Tetragonal Hf5Mo2 from first principles

This crystal was derived from Ti5Mo2 (I4/mmm) by replacing Ti by Hf.

Method
The geometry is from r2SCAN (our DFT code, 500 eV cutoff) under symmetry constraints. Values from the hybrid HSE06 (our DFT code), PBEsol (our DFT code) and the machine-learned potential SevenNet-l3i5 follow a separate relaxation.

Computing times, on virtual CPUs of a shared AMD EPYC server
Method | k-points | One run
r2SCAN (our DFT code) | 11×11×11 | 3 min on 1 CPU
r2SCAN (VASP) | 11×11×11 | not given
PBEsol (our DFT code) | 11×11×11 | 1.7 min on 1 CPU
OFR2 (VASP) | 11×11×11 | not given
HISS (our DFT code) | 9×9×9 | 74 s on 16 CPUs
HSE06 (our DFT code) | 9×9×9 | 67 s on 16 CPUs
SevenNet-l3i5 | n/a | under 1 s on 1 CPU
One run is the wall time to compute the 7-atom cell from scratch, at fixed geometry with those k-points, plus any analysis of its bands, orbitals and charges, which differs between methods.

HSE06 tends to make a metal's bands too wide and its moments too large, so a GGA is often nearer to measurement. The density of states is a broadened average over interpolated bands, and can be 20% or more from the value at the Fermi level itself.

Structure
Tetragonal, I4/mmm (No. 139), with a = 3.203 Å, c = 27.643 Å
Hf 2a (0, 0, 0), 4e (0, 0, 0.1585), 4e (0, 0, 0.4199)
Mo 4e (0, 0, 0.2759)

Properties
Property | Method and value
Formation energy (eV/atom) | r2SCAN gives 0.021, HSE06 gives 0.055, PBEsol gives 0.007, SevenNet-l3i5 gives −0.033
Volume per atom (Å³) | r2SCAN gives 20.26, HSE06 gives 20.46, PBEsol gives 19.57, SevenNet-l3i5 gives 20.78
Bulk modulus (GPa) | SevenNet-l3i5 gives 123
Density of states at E_F (states/eV per atom) | r2SCAN gives 1.11, HSE06 gives 0.91, PBEsol gives 1.16
Highest phonon at Γ (cm⁻¹) | PBEsol gives 261, SevenNet-l3i5 gives 197

It has no band gap in r2SCAN. It has none in HISS or HSE06 either.

Stability
At 0 K, PBEsol finds no imaginary vibration at the zone centre. In r2SCAN it is unstable against its elements.